Relaxed structures: MoSeTe

In MoSeTe, every Mo atom was replaced by Ti, Hf, W or Re. Each began in the structure of MoSeTe, and the atoms and the lattice relaxed within its symmetry.

TiSeTe (P-3m1), relaxed in PBE+D3(BJ) (VASP):
{"group": "P-3m1", "cell": {"a": 3.567, "c": 12.87}, "sites": [["Se", "2d", "1/3", "2/3", 0.6141], ["Te", "2d", "1/3", "2/3", 0.8763], ["Ti", "2d", "1/3", "2/3", 0.2708]]}

HfSeTe (P-3m1), relaxed in PBE+D3(BJ) (VASP):
{"group": "P-3m1", "cell": {"a": 3.738, "c": 13.191}, "sites": [["Hf", "2d", "1/3", "2/3", 0.2685], ["Se", "2d", "1/3", "2/3", 0.6122], ["Te", "2d", "1/3", "2/3", 0.8785]]}

WSeTe (P-3m1), relaxed in PBE+D3(BJ) (VASP):
{"group": "P-3m1", "cell": {"a": 3.388, "c": 13.273}, "sites": [["Se", "2d", "1/3", "2/3", 0.613], ["Te", "2d", "1/3", "2/3", 0.878], ["W", "2d", "1/3", "2/3", 0.2639]]}

TiSeTe (P-3m1), held on the lattice of MoSeTe, relaxed in PBE+D3(BJ) (VASP):
{"group": "P-3m1", "cell": {"a": 3.386, "c": 13.224}, "sites": [["Se", "2d", "1/3", "2/3", 0.6094], ["Te", "2d", "1/3", "2/3", 0.8767], ["Ti", "2d", "1/3", "2/3", 0.2732]]}
